Ti2TaN3 (Immm)

This crystal was built from Ti2MoN3 (Immm; itself made from TiN by substitution) by replacing Mo by Ta.

Method
PBEsol: plane-wave DFT (VASP), gave the structure
SevenNet-l3i5: machine-learned potential, relaxed for itself

Computing times, on virtual CPUs of a shared server
Method | k-points | One run
PBEsol (VASP) | 12×12×12 | 4.4 min on 2 CPUs
LAK (VASP) | 12×12×12 | 4.3 min on 12 CPUs
SevenNet-l3i5 | n/a | under 1 s on 1 CPU
One run is the wall time to compute the 6-atom cell from scratch, at fixed geometry with those k-points, plus any analysis of its bands, orbitals and charges, which differs between methods.

The density of states is a broadened average over interpolated bands, and can be 20% or more from the value at the Fermi level itself.

Structure
data_Ti2TaN3
_symmetry_space_group_name_H-M 'Immm'
_symmetry_Int_Tables_number 71
_cell_length_a 3.015
_cell_length_b 4.27
_cell_length_c 9.073
_cell_angle_alpha 90
_cell_angle_beta 90
_cell_angle_gamma 90
loop_
_atom_site_label
_atom_site_fract_x
_atom_site_fract_y
_atom_site_fract_z
N1 0.5 0 0
N2 0 0.5 0.1704
Ti1 0 0 0.1682
Ta1 0 0 0.5

Stability
At 0 K, SevenNet-l3i5 finds no imaginary vibration in a supercell of 48 atoms.

Properties
Method | Formation energy (eV/atom) | Volume per atom (Å³) | Bulk modulus (GPa) | Density of states at E_F (states/eV per atom)
PBEsol | −1.698 | 9.74 | n/a | 0.41
SevenNet-l3i5 | −1.526 | 10.04 | 297 | n/a

It has no band gap in PBEsol, and the states at the Fermi level are mainly Ti d.